Tetragonal In2AlSe4 from first principles

This crystal was derived from In2AlSe4 (I-42m) by rearranging the Al and In atoms into a pattern of space group P-421m.

How was it computed?
We optimised the atoms and lattice with plane-wave r2SCAN in VASP, keeping the symmetry. For comparison we relaxed it with PBEsol (GPAW), the machine-learned potential PET-OMat-S and MS-PBEl (VASP).

Computing times, on virtual CPUs of a shared Intel Xeon server
Method | k-points | One run
r2SCAN (VASP) | 5×5×4 | not given
r2SCAN (GPAW) | 5×5×4 | 3 min on 6 CPUs
PBEsol (GPAW) | 5×5×4 | 3.6 min on 2 CPUs
MS-PBEl (VASP) | 5×5×4 | not given
PET-OMat-S | n/a | under 1 s on 1 CPU
One run is the wall time to compute the 14-atom cell from scratch, at fixed geometry with those k-points, plus any analysis of its bands, orbitals and charges, which differs between methods.

The cell's proportions changed by 50% as it relaxed. A machine-learned potential finds that this structure, once disturbed, distorts and gains at least 46 meV per atom. MS-PBEl is a meta-GGA “made simple”, meant for molecules on metals. The density of states is a broadened average over interpolated bands, and can be 20% or more from the value at the Fermi level itself.

Where are the atoms?
data_In2AlSe4
_symmetry_space_group_name_H-M 'P-421m'
_symmetry_Int_Tables_number 113
_cell_length_a 5.647
_cell_length_b 5.647
_cell_length_c 12.723
_cell_angle_alpha 90
_cell_angle_beta 90
_cell_angle_gamma 90
loop_
_atom_site_label
_atom_site_fract_x
_atom_site_fract_y
_atom_site_fract_z
In1 0 0.5 0.2517
Se1 0.2926 0.2074 0.1295
Se2 0.2257 0.2743 0.6091
Al1 0 0 0.5
In2 0 0 0

What does the calculation predict?
Property | r2SCAN | PBEsol | PET-OMat-S | MS-PBEl
Formation energy (eV/atom) | −0.672 | −0.505 | −0.555 | −0.526
Volume per atom (Å³) | 28.98 | 27.71 | 30.12 | 30.08
Density of states within 0.4 eV of E_F (states/eV per atom) | 0.29 | 0.28 | n/a | 0.31

It has no band gap in r2SCAN, and the states at the Fermi level are mainly Se p and In s.

What is known of its stability?
At 0 K, PET-OMat-S finds it unstable, with imaginary vibration at the zone centre (down to 53i cm⁻¹). In r2SCAN another ordering, of space group I-42m, lies 44 meV/atom lower.